Relaxed structures: In5AlN6

In In5AlN6, every In atom was replaced by Sc or Y. Each began in the structure of In5AlN6, and the atoms and the lattice relaxed within its symmetry.

Y5AlN6 (P31m), relaxed in PBEsol (VASP):
{"group": "P31m", "cell": {"a": 6.629, "c": 4.962}, "sites": [["Al", "1a", 0, 0, 0.0108], ["N", "1a", 0, 0, 0.6298], ["N", "2b", "1/3", "2/3", 0.5726], ["N", "3c", 0, 0.701, 0.0718], ["Y", "2b", "1/3", "2/3", 0.0445], ["Y", "3c", 0, 0.6806, 0.5433]]}

Sc5AlN6 (P31m), held on the lattice of In5AlN6, relaxed in PBEsol (VASP):
{"group": "P31m", "cell": {"a": 5.996, "c": 5.593}, "sites": [["Al", "1a", 0, 0, 0.9985], ["N", "1a", 0, 0, 0.6458], ["N", "2b", "1/3", "2/3", 0.614], ["N", "3c", 0, 0.6874, 0.1113], ["Sc", "2b", "1/3", "2/3", 0.0009], ["Sc", "3c", 0, 0.6736, 0.504]]}
